Relaxed structures: WRh3

One point defect at a time was put into strained WRh3: W vacancy; N interstitial. The perfect cell has 24 atoms. Its lattice was held, and the atoms relaxed.

WRh3 (P63/mmc), under +1% of biaxial strain in the (0001) plane, relaxed in PBE (Quantum ESPRESSO):
{"group": "P6_3/mmc", "cell": {"a": 5.56, "c": 4.346}, "sites": [["Rh", "6h", 0.1672, 0.3344, 0.25], ["W", "2d", "1/3", "2/3", 0.75]]}

A neutral W vacancy in WRh3 (P63/mmc), under +1% of biaxial strain in the (0001) plane, 24-atom cell, relaxed in PBE (Quantum ESPRESSO):
{"group": "R32", "cell": {"a": 9.63, "c": 13.037}, "sites": [["Rh", "9d", 0, 0.8339, 0], ["Rh", "9e", 0, 0.5015, 0.5], ["Rh", "18f", 0.0019, 0.8352, 0.6664], ["Rh", "18f", 0.0022, 0.5007, 0.8342], ["W", "6c", 0, 0, 0.1703], ["W", "9d", 0, 0.3343, 0]]}

A neutral N interstitial in WRh3 (P63/mmc), under +1% of biaxial strain in the (0001) plane, 24-atom cell, relaxed in PBE (Quantum ESPRESSO):
{"group": "P-1", "cell": {"a": 7.057, "b": 7.057, "c": 7.057, "alpha": 86.05, "beta": 86.05, "gamma": 86.05}, "sites": [["N", "1b", 0, 0, 0.5], ["Rh", "2i", 0.0823, 0.2689, 0.4177], ["Rh", "2i", 0.0839, 0.7511, 0.9135], ["Rh", "2i", 0.0891, 0.9052, 0.237], ["Rh", "2i", 0.2489, 0.4177, 0.0814], ["Rh", "2i", 0.2526, 0.083, 0.9153], ["Rh", "2i", 0.2571, 0.5814, 0.4128], ["Rh", "2i", 0.4152, 0.0862, 0.248], ["Rh", "2i", 0.4155, 0.5827, 0.7513], ["Rh", "2i", 0.4158, 0.2481, 0.5851], ["W", "2i", 0.0825, 0.4226, 0.7536], ["W", "2i", 0.2634, 0.9072, 0.584], ["W", "2i", 0.4151, 0.7522, 0.0837]]}
